Relaxed structures: AlAs

In AlAs, one As atom in 16 was replaced by Sn or Te. All runs used one cell of 32 atoms, in which the atoms and the lattice relaxed.

Sn substituting for As in AlAs (F-43m), 1 in 16, relaxed in PBEsol (VASP):
{"group": "I-43m", "cell": {"a": 11.429}, "sites": [["Al", "8c", 0.1315, 0.1315, 0.8685], ["Al", "24g", 0.1237, 0.1237, 0.3748], ["As", "6b", 0, 0, 0.5], ["As", "24g", 0.0001, 0.2524, 0.2524], ["Sn", "2a", 0, 0, 0]]}

Te substituting for As in AlAs (F-43m), 1 in 16, spin-polarized, relaxed in PBEsol (VASP):
{"group": "I-43m", "cell": {"a": 11.407}, "sites": [["Al", "8c", 0.1375, 0.1375, 0.8625], ["Al", "24g", 0.1245, 0.3753, 0.6247], ["As", "6b", 0, 0, 0.5], ["As", "24g", 0.0019, 0.252, 0.252], ["Te", "2a", 0, 0, 0]]}
